Relaxed structures: TaNb5Mo6Al4

Biaxial strain was applied to TaNb5Mo6Al4 in the (001) plane. Positive strain is tensile. Indices refer to the conventional cell of the ordered crystal (C2). On the tetragonal axes of the simpler crystal in which Nb and Mo aren't told apart, (001) is of the type {001}. The atoms and the rest of the lattice relaxed, so that the only stress is the imposed one.

TaNb5Mo6Al4 (C2), relaxed in PBE (VASP):
{"group": "C2", "cell": {"a": 7.171, "b": 7.186, "c": 10.176, "beta": 90.25}, "sites": [["Al", "4c", 0.2475, 0.0002, 0.3733], ["Al", "4c", 0.2477, 0, 0.8737], ["Mo", "4c", 0.0005, 0.7487, 0.7516], ["Mo", "4c", 0.1253, 0.1249, 0.1249], ["Mo", "4c", 0.1254, 0.1248, 0.624], ["Nb", "2a", 0, 0.753, 0], ["Nb", "4c", 0.126, 0.3743, 0.374], ["Nb", "4c", 0.1262, 0.374, 0.8737], ["Ta", "2b", 0, 0.7532, 0.5]]}

TaNb5Mo6Al4 (C2), -2.4% biaxial strain in the (001) plane, relaxed in r2SCAN (VASP):
{"group": "C2", "cell": {"a": 6.974, "b": 6.99, "c": 10.308, "beta": 90.2}, "sites": [["Al", "4c", 0.248, 0.9996, 0.3728], ["Al", "4c", 0.2482, 0.9995, 0.8731], ["Mo", "4c", 0.0004, 0.7495, 0.7512], ["Mo", "4c", 0.1261, 0.124, 0.6235], ["Mo", "4c", 0.1262, 0.1243, 0.1246], ["Nb", "2a", 0, 0.7527, 0], ["Nb", "4c", 0.1273, 0.3754, 0.3743], ["Nb", "4c", 0.1276, 0.375, 0.874], ["Ta", "2b", 0, 0.7528, 0.5]]}

TaNb5Mo6Al4 (C2), -2.4% biaxial strain in the (001) plane, relaxed in PBE (VASP):
{"group": "C2", "cell": {"a": 6.997, "b": 7.012, "c": 10.336, "beta": 90.17}, "sites": [["Al", "4c", 0.2481, 0.9996, 0.3726], ["Al", "4c", 0.2481, 0.9995, 0.8731], ["Mo", "4c", 0.0004, 0.7496, 0.7513], ["Mo", "4c", 0.1259, 0.1241, 0.6236], ["Mo", "4c", 0.1259, 0.1244, 0.1246], ["Nb", "2a", 0, 0.7525, 0], ["Nb", "4c", 0.1272, 0.3753, 0.3743], ["Nb", "4c", 0.1274, 0.375, 0.8741], ["Ta", "2b", 0, 0.7526, 0.5]]}

TaNb5Mo6Al4 (C2), -1.2% biaxial strain in the (001) plane, relaxed in r2SCAN (VASP):
{"group": "C2", "cell": {"a": 7.06, "b": 7.076, "c": 10.224, "beta": 90.25}, "sites": [["Al", "4c", 0.2478, 0.9999, 0.3732], ["Al", "4c", 0.248, 0.9997, 0.8735], ["Mo", "4c", 0.0005, 0.749, 0.7514], ["Mo", "4c", 0.1258, 0.1245, 0.1248], ["Mo", "4c", 0.1259, 0.1243, 0.6238], ["Nb", "2a", 0, 0.753, 0], ["Nb", "4c", 0.1267, 0.3749, 0.3741], ["Nb", "4c", 0.127, 0.3745, 0.8738], ["Ta", "2b", 0, 0.7532, 0.5]]}

TaNb5Mo6Al4 (C2), -1.2% biaxial strain in the (001) plane, relaxed in PBE (VASP):
{"group": "C2", "cell": {"a": 7.083, "b": 7.098, "c": 10.253, "beta": 90.21}, "sites": [["Al", "4c", 0.2478, 0.9999, 0.373], ["Al", "4c", 0.2479, 0.9998, 0.8735], ["Mo", "4c", 0.0004, 0.7492, 0.7514], ["Mo", "4c", 0.1256, 0.1246, 0.1248], ["Mo", "4c", 0.1257, 0.1244, 0.6239], ["Nb", "2a", 0, 0.7527, 0], ["Nb", "4c", 0.1266, 0.3749, 0.3741], ["Nb", "4c", 0.1268, 0.3745, 0.8739], ["Ta", "2b", 0, 0.7528, 0.5]]}

TaNb5Mo6Al4 (C2), +1.2% biaxial strain in the (001) plane, relaxed in r2SCAN (VASP):
{"group": "C2", "cell": {"a": 7.231, "b": 7.248, "c": 10.073, "beta": 90.35}, "sites": [["Al", "4c", 0.2473, 0.0007, 0.3737], ["Al", "4c", 0.2476, 0.0003, 0.874], ["Mo", "4c", 0.0005, 0.7474, 0.7517], ["Mo", "4c", 0.1249, 0.1254, 0.1249], ["Mo", "4c", 0.1251, 0.1253, 0.6241], ["Nb", "2a", 0, 0.754, 0], ["Nb", "4c", 0.1253, 0.3736, 0.3739], ["Nb", "4c", 0.1257, 0.3731, 0.8734], ["Ta", "2b", 0, 0.7543, 0.5]]}

TaNb5Mo6Al4 (C2), +1.2% biaxial strain in the (001) plane, relaxed in PBE (VASP):
{"group": "C2", "cell": {"a": 7.256, "b": 7.271, "c": 10.107, "beta": 90.29}, "sites": [["Al", "4c", 0.2473, 0.0006, 0.3736], ["Al", "4c", 0.2474, 0.0003, 0.874], ["Mo", "4c", 0.0005, 0.7478, 0.7517], ["Mo", "4c", 0.125, 0.1253, 0.125], ["Mo", "4c", 0.125, 0.1252, 0.6242], ["Nb", "2a", 0, 0.7536, 0], ["Nb", "4c", 0.1254, 0.3737, 0.374], ["Nb", "4c", 0.1256, 0.3733, 0.8736], ["Ta", "2b", 0, 0.7538, 0.5]]}

TaNb5Mo6Al4 (C2), +2.4% biaxial strain in the (001) plane, relaxed in r2SCAN (VASP):
{"group": "C2", "cell": {"a": 7.317, "b": 7.334, "c": 10.003, "beta": 90.43}, "sites": [["Al", "4c", 0.2471, 0.0011, 0.3739], ["Al", "4c", 0.2473, 0.0005, 0.8741], ["Mo", "4c", 0.0004, 0.746, 0.7518], ["Mo", "4c", 0.1241, 0.126, 0.1247], ["Mo", "4c", 0.1245, 0.126, 0.6241], ["Nb", "2a", 0, 0.7549, 0], ["Nb", "4c", 0.1246, 0.3729, 0.3738], ["Nb", "4c", 0.1249, 0.3722, 0.8733], ["Ta", "2b", 0, 0.7554, 0.5]]}

TaNb5Mo6Al4 (C2), +2.4% biaxial strain in the (001) plane, relaxed in PBE (VASP):
{"group": "C2", "cell": {"a": 7.342, "b": 7.357, "c": 10.039, "beta": 90.36}, "sites": [["Al", "4c", 0.2471, 0.0011, 0.3738], ["Al", "4c", 0.2472, 0.0006, 0.8741], ["Mo", "4c", 0.0004, 0.7466, 0.7518], ["Mo", "4c", 0.1244, 0.1259, 0.1249], ["Mo", "4c", 0.1246, 0.1257, 0.6242], ["Nb", "2a", 0, 0.7545, 0], ["Nb", "4c", 0.1247, 0.373, 0.3738], ["Nb", "4c", 0.1249, 0.3725, 0.8735], ["Ta", "2b", 0, 0.7547, 0.5]]}

TaNb5Mo6Al4 (C2), +2.4% biaxial strain in the (001) plane, other dimensions held, relaxed in r2SCAN (VASP):
{"group": "C2", "cell": {"a": 7.317, "b": 7.334, "c": 10.148, "beta": 90.3}, "sites": [["Al", "4c", 0.2472, 0.0008, 0.3738], ["Al", "4c", 0.2475, 0.0004, 0.874], ["Mo", "4c", 0.0004, 0.7467, 0.7516], ["Mo", "4c", 0.1246, 0.1257, 0.1247], ["Mo", "4c", 0.1248, 0.1256, 0.6239], ["Nb", "2a", 0, 0.7545, 0], ["Nb", "4c", 0.1251, 0.3733, 0.3738], ["Nb", "4c", 0.1254, 0.3727, 0.8732], ["Ta", "2b", 0, 0.755, 0.5]]}

TaNb5Mo6Al4 (C2), +2.4% biaxial strain in the (001) plane, other dimensions held, relaxed in PBE (VASP):
{"group": "C2", "cell": {"a": 7.342, "b": 7.357, "c": 10.179, "beta": 90.26}, "sites": [["Al", "4c", 0.2472, 0.0008, 0.3736], ["Al", "4c", 0.2473, 0.0004, 0.8739], ["Mo", "4c", 0.0005, 0.7474, 0.7517], ["Mo", "4c", 0.1246, 0.1256, 0.1247], ["Mo", "4c", 0.1248, 0.1254, 0.6238], ["Nb", "2a", 0, 0.7539, 0], ["Nb", "4c", 0.1253, 0.3734, 0.3738], ["Nb", "4c", 0.1254, 0.3729, 0.8734], ["Ta", "2b", 0, 0.7544, 0.5]]}
